Crystal record: Na2Ag4S3 (C2/m)

Na2Ag4S3 was derived from K2Ag4S3 (C2/m) by replacing K by Na.

How was it computed?
r2SCAN: meta-GGA DFT (VASP), gave the structure
PBEsol: plane-wave DFT (VASP), relaxed for itself
PET-OMAD-S: machine-learned potential, relaxed for itself

Computing times, on virtual CPUs of a shared Intel Xeon server
Method | k-points | One run
r2SCAN (VASP) | 5×5×2 | not given
r2SCAN (GPAW) | 5×5×2 | 26 min on 8 CPUs
PBEsol (VASP) | 5×5×2 | not given
rSCAN (VASP) | 5×5×2 | not given
PET-OMAD-S | n/a | under 1 s on 1 CPU
One run is the wall time to compute the 18-atom cell from scratch, at fixed geometry with those k-points, plus any analysis of its bands, orbitals and charges, which differs between methods.

The formation energy's elemental references include the S8 molecule.

Where are the atoms?
Monoclinic, C2/m (No. 12), with a = 16.283 Å, b = 4.177 Å, c = 11.204 Å, β = 107.8°
S 4i (0.5396, 0, 0.2832), 4i (0.1572, 0, 0.0267), 4i (0.1851, 0, 0.6324)
Na 4i (0.1849, 0, 0.3528), 4i (0.3302, 0, 0.1577)
Ag 4i (0.3948, 0, 0.4804), 4i (0.6102, 0, 0.1022), 4i (0.0305, 0, 0.6356), 4i (0.0095, 0, 0.8792)

What does the calculation predict?
Property | r2SCAN | PBEsol | PET-OMAD-S
Band gap (eV) | 0.17 | 0.00 | n/a
Formation energy (eV/atom) | −0.528 | −0.419 | −0.421
Volume per atom (Å³) | 20.16 | 19.61 | 19.60
Bulk modulus (GPa) | n/a | n/a | 40

The r2SCAN gap is so narrow that the bands may be crossed or inverted.

What is known of its stability?
At 0 K, PET-OMAD-S finds no imaginary vibration in a supercell of 36 atoms.